Relaxed structures: LaCl3

The outermost plane of Cl on both faces of a (0001) film of LaCl3 was replaced by F, Br or I. The film has 16 atoms in its cell. They relaxed, at the in-plane lattice that an earlier step gave it.

A (0001) film of LaCl3, about 9 Å thick, relaxed in PBE (VASP):
16
Lattice="7.5935 0 0 -3.7967 6.5762 0 0 0 19.5692" pbc="T T F"
Cl 4.729 0.359 6.259
Cl 1.743 2.301 6.259
Cl 4.918 3.916 6.259
La 0 4.384 6.861
La 3.797 2.192 8.339
Cl -0.863 2.526 8.793
Cl 2.041 4.566 8.793
Cl -1.178 6.061 8.793
Cl 4.975 0.515 10.777
Cl 1.756 2.01 10.777
Cl 4.66 4.051 10.777
La 0 4.384 11.23
La 3.797 2.192 12.708
Cl -1.121 2.661 13.31
Cl 2.053 4.275 13.31
Cl -0.932 6.217 13.31

A (0001) film of LaCl3, about 9 Å thick, with F for the outermost Cl, relaxed in PBE (VASP):
16
Lattice="7.5935 0 0 -3.7967 6.5762 0 0 0 20.0529" pbc="T T F"
F 4.161 0 5.494
F 1.716 2.973 5.494
F -2.081 3.603 5.494
La 3.797 2.192 6.51
La 0 4.384 6.511
Cl 2.899 0 8.121
Cl -1.45 2.511 8.121
Cl 2.347 4.065 8.121
Cl 4.694 0 11.932
Cl 1.45 2.511 11.932
Cl -2.347 4.065 11.932
La 3.797 2.192 13.542
La 0 4.384 13.542
F 3.433 0 14.559
F -1.716 2.973 14.559
F 2.08 3.604 14.559

A (0001) film of LaCl3, about 9 Å thick, with Br for the outermost Cl, relaxed in PBE (VASP):
16
Lattice="7.5935 0 0 -3.7967 6.5762 0 0 0 20.0529" pbc="T T F"
Br 4.948 0.393 6.373
Br 1.663 2.094 6.373
Br 4.779 4.089 6.373
La 0 4.384 7.053
La 3.797 2.192 8.635
Cl -0.882 2.546 9.016
Cl 2.033 4.539 9.016
Cl -1.151 6.068 9.016
Cl 4.948 0.509 11.037
Cl 1.763 2.037 11.037
Cl 4.679 4.03 11.037
La 0 4.384 11.418
La 3.797 2.192 12.999
Br -0.982 2.487 13.68
Br 2.134 4.482 13.68
Br -1.152 6.183 13.68

A (0001) film of LaCl3, about 9 Å thick, with I for the outermost Cl, relaxed in PBE (VASP):
16
Lattice="7.5935 0 0 -3.7967 6.5762 0 0 0 20.0529" pbc="T T F"
I 5.197 0.431 6.145
I 1.571 1.86 6.145
I 4.622 4.285 6.145
La 0 4.384 7.002
La 3.797 2.192 8.665
Cl -0.903 2.567 8.998
Cl 2.025 4.511 8.998
Cl -1.123 6.074 8.998
Cl 4.919 0.502 11.055
Cl 1.772 2.065 11.055
Cl 4.699 4.01 11.055
La 0 4.384 11.387
La 3.797 2.192 13.051
I -0.825 2.291 13.908
I 2.225 4.716 13.908
I -1.4 6.145 13.908
